Nb5V2C3N4 (Imm2)

The starting structure is that of NbN (Fm-3m), with 3/7 of the N replaced by C and 2/7 of the Nb replaced by V in one ordered arrangement.

Structure relaxed by PBEsol in the program Quantum ESPRESSO. Relaxed separately: the machine-learned potential PET-OMAD-S.

Computing times, on virtual CPUs of a shared server
Method | k-points | One run
PBEsol (Quantum ESPRESSO) | 9×9×9 | 4.1 min on 16 CPUs
PET-OMAD-S | n/a | under 1 s on 1 CPU
One run is the wall time to compute the 14-atom cell from scratch, at fixed geometry with those k-points, plus any analysis of its bands, orbitals and charges, which differs between methods.

A machine-learned potential finds that this structure, once disturbed, distorts and gains at least 11 meV per atom. The density of states is a broadened average over interpolated bands, and can be 20% or more from the value at the Fermi level itself. The formation energy's elemental references include diamond-cubic C.

Property | PBEsol | PET-OMAD-S
Formation energy (eV/atom) | −0.922 | −0.909
Volume per atom (Å³) | 10.18 | 10.21
Density of states within 0.4 eV of E_F (states/eV per atom) | 0.54 | n/a

It has no band gap in PBEsol, and the states at the Fermi level are mainly V d and Nb d.

At 0 K, PET-OMAD-S finds it unstable, with imaginary vibration at the zone centre (down to 168i cm⁻¹).

The crystal is orthorhombic (Imm2). Its primitive cell in extended XYZ format, in Å:
14
Lattice="-3.07 0 0 0 -4.3276 0 1.535 2.1638 10.729" pbc="T T T"
C 0 0 0.014
C -1.535 -2.164 1.463
C 0 0 9.243
N 0 0 3.166
N -1.535 -2.164 4.544
N 0 0 6.054
N -1.535 -2.164 7.624
V 0 -2.164 0.01
V -1.535 0 4.752
Nb -1.535 0 1.509
Nb 0 -2.164 3.033
Nb 0 -2.164 6.031
Nb -1.535 0 7.668
Nb 0 -2.164 9.262